Crystal record: Zr2TiCo6Sn3 (Immm)

This crystal was modelled from ZrCo2Sn (Fm-3m) by replacing 33.3% of the Zr by Ti in an ordered pattern.

Method
r2SCAN: meta-GGA DFT, gave the structure
PBEsol: plane-wave DFT, relaxed for itself
PET-OMat-S: machine-learned potential, relaxed for itself

Computing times, on virtual CPUs of a shared AMD EPYC server
Method | k-points | One run
r2SCAN | 7×7×7 | 3 min on 2 CPUs
PBEsol | 7×7×7 | 2.2 min on 1 CPU
r2SCAN+rVV10 | 7×7×7 | 2.7 min on 6 CPUs
PET-OMat-S | n/a | under 1 s on 1 CPU
PBEsol+DMFT (w2dynamics) | 8×8×8 | not given
One run is the wall time to compute the 12-atom cell from scratch, at fixed geometry with those k-points, plus any analysis of its bands, orbitals and charges, which differs between methods. DMFT's k-points and times are for primitive cells, which can have fewer atoms, and one run covers its bands and all the iterations of its loop.

r2SCAN tends to overstate a metal's moments. Bulk Zr2TiCo6Sn3 was computed with parallel spins. At its relaxed geometry under PBEsol, one antiparallel start ends about 25 meV per magnetic atom higher, and no other order was tried.

Structure
The crystal is orthorhombic (Immm). Its primitive cell in extended XYZ format, in Å:
12
Lattice="0 3.0965 3.0965 6.2033 0 0 -3.1017 3.0984 -6.1948" pbc="T T T"
Co 1.481 1.548 1.548
Co 1.591 4.685 -1.588
Co 4.692 1.51 -1.51
Co 4.722 1.548 1.548
Co -1.591 4.685 -1.588
Co 1.511 1.51 -1.51
Ti 0 0 0
Zr 0 3.104 -3.104
Zr 3.102 3.091 0.006
Sn 3.102 0 0
Sn 3.102 3.097 -3.097
Sn 0 3.097 -0.001

Stability
At 0 K, r2SCAN finds no imaginary vibration at the zone centre. Its r2SCAN energy of mixing from ZrCo2Sn and TiCo2Sn in the Fm-3m structure is +8 meV/atom.

Properties
Method | Formation energy (eV/atom) | Spin moment per atom (μB) | Volume per atom (Å³) | Bulk modulus (GPa)
r2SCAN | −0.400 | 0.50 | 14.88 | n/a
PBEsol | −0.420 | 0.50 | 14.47 | 177
PET-OMat-S | −0.384 | n/a | 15.08 | 144

It has no band gap in r2SCAN. The hybrid HSE06 in a DFT program has no result, as its electronic state failed the program's own checks. The hybrid HISS in a DFT program has no result, as its electronic state failed the program's own checks. Dynamical mean-field theory (PBEsol+DMFT in w2dynamics; U = 7.3 eV and J = 0.88 eV on Co d; U = 3.7 eV and J = 0.57 eV on Ti d) describes the paramagnet at 600 K. Such results depend on U and J. The paramagnet is a metal whose quasiparticles are damped, so its mass enhancement is rough. It has a mass enhancement of 2.1 and no large unscreened d moment.